Relaxed structures: Na4SnO3

In Na4SnO3, a fraction x of the Sn atoms was replaced by Ge. Every composition used one cell of 16 atoms with 2 of these sites, and the atoms and the lattice relaxed.

Na4SnO3 (Cc), relaxed in PBEsol (VASP):
{"group": "Cc", "cell": {"a": 5.807, "b": 16.627, "c": 5.875, "beta": 109.98}, "sites": [["Na", "4a", 0.006, 0.0435, 0.7802], ["Na", "4a", 0.0086, 0.2538, 0.7522], ["Na", "4a", 0.4588, 0.142, 0.8057], ["Na", "4a", 0.489, 0.0342, 0.2472], ["O", "4a", 0.2115, 0.1613, 0.0293], ["O", "4a", 0.2435, 0.0663, 0.4883], ["O", "4a", 0.2657, 0.437, 0.5387], ["Sn", "4a", 0.0107, 0.1435, 0.2508]]}
